Relaxed structures: Mg3ZnO4

In Mg3ZnO4, every Zn atom was replaced by Ca or Hg. Each began in the structure of Mg3ZnO4, and the atoms and the lattice relaxed within its symmetry.

Mg3ZnO4 (Pmmm), relaxed in HSE06 (VASP):
{"group": "Pmmm", "cell": {"a": 2.988, "b": 4.219, "c": 5.969}, "sites": [["Mg", "1a", 0, 0, 0], ["Mg", "2t", 0.5, 0.5, 0.2496], ["O", "1e", 0, 0.5, 0], ["O", "1g", 0, 0.5, 0.5], ["O", "2s", 0.5, 0, 0.244], ["Zn", "1c", 0, 0, 0.5]]}

Mg3ZnO4 (Pmmm), relaxed in BLYP+D3 (SIESTA):
{"group": "Pmmm", "cell": {"a": 3.014, "b": 4.25, "c": 6.012}, "sites": [["Mg", "1a", 0, 0, 0], ["Mg", "2t", 0.5, 0.5, 0.2499], ["O", "1e", 0, 0.5, 0], ["O", "1g", 0, 0.5, 0.5], ["O", "2s", 0.5, 0, 0.2436], ["Zn", "1c", 0, 0, 0.5]]}

Mg3CaO4 (Pmmm), relaxed in BLYP+D3 (SIESTA):
{"group": "Pmmm", "cell": {"a": 3.089, "b": 4.453, "c": 6.234}, "sites": [["Ca", "1c", 0, 0, 0.5], ["Mg", "1a", 0, 0, 0], ["Mg", "2t", 0.5, 0.5, 0.239], ["O", "1e", 0, 0.5, 0], ["O", "1g", 0, 0.5, 0.5], ["O", "2s", 0.5, 0, 0.2276]]}

Mg3HgO4 (Pmmm), unstable to distortion according to a learned potential, relaxed in BLYP+D3 (SIESTA):
{"group": "Pmmm", "cell": {"a": 3.123, "b": 4.453, "c": 6.418}, "sites": [["Hg", "1c", 0, 0, 0.5], ["Mg", "1a", 0, 0, 0], ["Mg", "2t", 0.5, 0.5, 0.2344], ["O", "1e", 0, 0.5, 0], ["O", "1g", 0, 0.5, 0.5], ["O", "2s", 0.5, 0, 0.2118]]}
